Relaxed structures: TaRu2In

In TaRu2In, one In atom in 8 was replaced by Ge, Sn or Tl. All runs used one cell of 32 atoms, in which the atoms and the lattice relaxed.

Ge substituting for In in TaRu2In (P4/mmm), 1 in 8, spin-polarized, relaxed in r2SCAN:
{"group": "I4/mmm", "cell": {"a": 9.012, "c": 12.54}, "sites": [["Ge", "2b", 0, 0, 0.5], ["In", "2a", 0, 0, 0], ["In", "4c", 0, 0.5, 0], ["In", "8h", 0.2479, 0.2479, 0], ["Ru", "16n", 0, 0.2429, 0.3716], ["Ru", "16n", 0, 0.2514, 0.1346], ["Ta", "4d", 0, 0.5, 0.25], ["Ta", "4e", 0, 0, 0.2519], ["Ta", "8f", 0.25, 0.25, 0.25]]}

Ge substituting for In in TaRu2In (P4/mmm), 1 in 8, spin-polarized, relaxed in PBEsol (doubtful):
{"group": "I4/mmm", "cell": {"a": 8.968, "c": 12.475}, "sites": [["Ge", "2b", 0, 0, 0.5], ["In", "2a", 0, 0, 0], ["In", "4c", 0, 0.5, 0], ["In", "8h", 0.2479, 0.2479, 0], ["Ru", "16n", 0, 0.2427, 0.3719], ["Ru", "16n", 0, 0.2515, 0.1341], ["Ta", "4d", 0, 0.5, 0.25], ["Ta", "4e", 0, 0, 0.2514], ["Ta", "8f", 0.25, 0.25, 0.25]]}

Sn substituting for In in TaRu2In (P4/mmm), 1 in 8, relaxed in r2SCAN:
{"group": "I4/mmm", "cell": {"a": 9.021, "c": 12.655}, "sites": [["In", "2a", 0, 0, 0], ["In", "4c", 0, 0.5, 0], ["In", "8h", 0.2479, 0.2479, 0], ["Ru", "16n", 0, 0.2476, 0.3684], ["Ru", "16n", 0, 0.2508, 0.1343], ["Sn", "2b", 0, 0, 0.5], ["Ta", "4d", 0, 0.5, 0.25], ["Ta", "4e", 0, 0, 0.2493], ["Ta", "8f", 0.25, 0.25, 0.25]]}

Sn substituting for In in TaRu2In (P4/mmm), 1 in 8, relaxed in PBEsol:
{"group": "I4/mmm", "cell": {"a": 8.98, "c": 12.581}, "sites": [["In", "2a", 0, 0, 0], ["In", "4c", 0, 0.5, 0], ["In", "8h", 0.2479, 0.2479, 0], ["Ru", "16n", 0, 0.2476, 0.3686], ["Ru", "16n", 0, 0.2508, 0.1339], ["Sn", "2b", 0, 0, 0.5], ["Ta", "4d", 0, 0.5, 0.25], ["Ta", "4e", 0, 0, 0.2492], ["Ta", "8f", 0.25, 0.25, 0.25]]}

Tl substituting for In in TaRu2In (P4/mmm), 1 in 8, relaxed in r2SCAN:
{"group": "I4/mmm", "cell": {"a": 9.012, "c": 12.723}, "sites": [["In", "2a", 0, 0, 0], ["In", "4c", 0, 0.5, 0], ["In", "8h", 0.2491, 0.2491, 0], ["Ru", "16n", 0, 0.2494, 0.1334], ["Ru", "16n", 0, 0.2517, 0.3657], ["Ta", "4d", 0, 0.5, 0.25], ["Ta", "4e", 0, 0, 0.25], ["Ta", "8f", 0.25, 0.25, 0.25], ["Tl", "2b", 0, 0, 0.5]]}

Tl substituting for In in TaRu2In (P4/mmm), 1 in 8, relaxed in PBEsol:
{"group": "I4/mmm", "cell": {"a": 8.973, "c": 12.642}, "sites": [["In", "2a", 0, 0, 0], ["In", "4c", 0, 0.5, 0], ["In", "8h", 0.2492, 0.2492, 0], ["Ru", "16n", 0, 0.2495, 0.1331], ["Ru", "16n", 0, 0.2516, 0.3661], ["Ta", "4d", 0, 0.5, 0.25], ["Ta", "4e", 0, 0, 0.25], ["Ta", "8f", 0.25, 0.25, 0.25], ["Tl", "2b", 0, 0, 0.5]]}
